Relaxed structures: TiGeO4

Films of TiGeO4 with (001) faces were cut to different thicknesses. Each has the bulk's composition, and bare surfaces. Indices refer to the conventional cell of the ordered crystal (P21/c). The in-plane lattice was held at the bulk's, and all atoms relaxed.

The (001) surface of TiGeO4 (P21/c), 4.9 Å film, relaxed in PBEsol (VASP):
12
Lattice="5.3844 0 0 0 4.4937 0 0 0 16.9874" pbc="T T F"
O 3.663 0.937 6.498
O 1.025 1.207 6.557
Ti 4.947 1.945 7.312
Ge 2.293 0.296 7.442
O 3.202 3.239 7.859
O 0.605 3.61 7.981
O 4.721 1.363 9.006
O 2.124 0.992 9.128
Ge 3.033 2.543 9.546
Ti 0.379 4.192 9.676
O 4.301 3.454 10.431
O 1.663 3.184 10.489

The (001) surface of TiGeO4 (P21/c), 7.4 Å film, relaxed in PBEsol (VASP):
18
Lattice="5.3844 0 0 0 4.4937 0 0 0 19.4445" pbc="T T F"
O 3.606 0.816 6.533
O 0.962 1.236 6.593
Ti 4.855 1.986 7.229
Ge 2.203 0.111 7.424
O 3.228 3.142 7.99
O 0.625 3.635 7.98
O 4.705 1.378 8.977
O 2.076 0.927 9.063
Ti 0.503 0 9.722
Ge 3.196 2.247 9.722
O 4.315 3.566 10.381
O 1.686 3.116 10.467
O 0.382 0.859 11.464
O 3.163 1.352 11.454
Ge 4.188 4.383 12.02
Ti 1.536 2.507 12.216
O 0.044 3.258 12.852
O 2.785 3.677 12.911

The (001) surface of TiGeO4 (P21/c), 9.8 Å film, relaxed in PBEsol (VASP):
24
Lattice="5.3844 0 0 0 4.4937 0 0 0 21.9016" pbc="T T F"
O 3.625 0.862 6.516
O 0.988 1.268 6.573
Ti 4.878 1.983 7.252
Ge 2.229 0.195 7.432
O 0.637 3.658 7.938
O 3.243 3.203 7.985
O 4.701 1.423 8.996
O 2.055 0.953 9.074
Ge 3.163 2.335 9.687
Ti 0.463 4.331 9.673
O 1.661 3.113 10.473
O 4.284 3.638 10.485
O 0.411 0.866 11.428
O 3.172 1.391 11.416
Ge 4.293 0.088 12.214
Ti 1.609 2.084 12.228
O 0.016 3.2 12.827
O 2.755 3.67 12.905
O 4.213 0.957 13.916
O 1.435 1.411 13.963
Ge 5.227 2.442 14.469
Ti 2.578 4.23 14.649
O 1.084 3.514 15.329
O 3.832 3.109 15.385
